Relaxed structures: MgGa2SnAs4

In MgGa2SnAs4, one Ga atom in 10 was replaced by Cd or Hg. All runs used one cell of 40 atoms, in which the atoms and the lattice relaxed.

Cd substituting for Ga in MgGa2SnAs4 (I-42m), 1 in 10, relaxed in r2SCAN (VASP):
{"group": "I-4", "cell": {"a": 13.125, "c": 11.762}, "sites": [["As", "8g", 0.0459, 0.8522, 0.8641], ["As", "8g", 0.0498, 0.3507, 0.6322], ["As", "8g", 0.0518, 0.8478, 0.3682], ["As", "8g", 0.0548, 0.341, 0.1276], ["As", "8g", 0.2477, 0.2486, 0.3653], ["Cd", "2c", 0, 0.5, 0.25], ["Ga", "2d", 0, 0.5, 0.75], ["Ga", "8g", 0.098, 0.1967, 0.2486], ["Ga", "8g", 0.1026, 0.2017, 0.7488], ["Mg", "2a", 0, 0, 0], ["Mg", "8g", 0.1011, 0.6998, 0.5025], ["Sn", "2b", 0, 0, 0.5], ["Sn", "8g", 0.0987, 0.7031, 0.9991]]}

Cd substituting for Ga in MgGa2SnAs4 (I-42m), 1 in 10, relaxed in PBEsol (GPAW):
{"group": "I-4", "cell": {"a": 13.132, "c": 11.761}, "sites": [["As", "8g", 0.0461, 0.8521, 0.8646], ["As", "8g", 0.0499, 0.3507, 0.6318], ["As", "8g", 0.0518, 0.8478, 0.3687], ["As", "8g", 0.054, 0.3428, 0.1284], ["As", "8g", 0.2476, 0.2489, 0.366], ["Cd", "2c", 0, 0.5, 0.25], ["Ga", "2d", 0, 0.5, 0.75], ["Ga", "8g", 0.098, 0.1971, 0.2487], ["Ga", "8g", 0.1026, 0.2017, 0.7488], ["Mg", "2a", 0, 0, 0], ["Mg", "8g", 0.1012, 0.6995, 0.5024], ["Sn", "2b", 0, 0, 0.5], ["Sn", "8g", 0.0985, 0.7029, 0.9992]]}

Hg substituting for Ga in MgGa2SnAs4 (I-42m), 1 in 10, relaxed in r2SCAN (VASP):
{"group": "I-4", "cell": {"a": 13.126, "c": 11.763}, "sites": [["As", "8g", 0.0458, 0.8522, 0.8642], ["As", "8g", 0.0499, 0.3508, 0.6323], ["As", "8g", 0.0519, 0.848, 0.3682], ["As", "8g", 0.0552, 0.3409, 0.1275], ["As", "8g", 0.2477, 0.2486, 0.3655], ["Ga", "2d", 0, 0.5, 0.75], ["Ga", "8g", 0.098, 0.1965, 0.249], ["Ga", "8g", 0.1026, 0.2018, 0.7489], ["Hg", "2c", 0, 0.5, 0.25], ["Mg", "2a", 0, 0, 0], ["Mg", "8g", 0.1006, 0.7001, 0.5026], ["Sn", "2b", 0, 0, 0.5], ["Sn", "8g", 0.0987, 0.703, 0.9992]]}

Hg substituting for Ga in MgGa2SnAs4 (I-42m), 1 in 10, relaxed in PBEsol (GPAW):
{"group": "I-4", "cell": {"a": 13.136, "c": 11.764}, "sites": [["As", "8g", 0.046, 0.8521, 0.8646], ["As", "8g", 0.0501, 0.3508, 0.6319], ["As", "8g", 0.052, 0.848, 0.3688], ["As", "8g", 0.0547, 0.3422, 0.1279], ["As", "8g", 0.2476, 0.249, 0.366], ["Ga", "2d", 0, 0.5, 0.75], ["Ga", "8g", 0.0979, 0.1968, 0.2491], ["Ga", "8g", 0.1027, 0.2018, 0.7489], ["Hg", "2c", 0, 0.5, 0.25], ["Mg", "2a", 0, 0, 0], ["Mg", "8g", 0.1007, 0.6999, 0.5028], ["Sn", "2b", 0, 0, 0.5], ["Sn", "8g", 0.0985, 0.703, 0.9992]]}
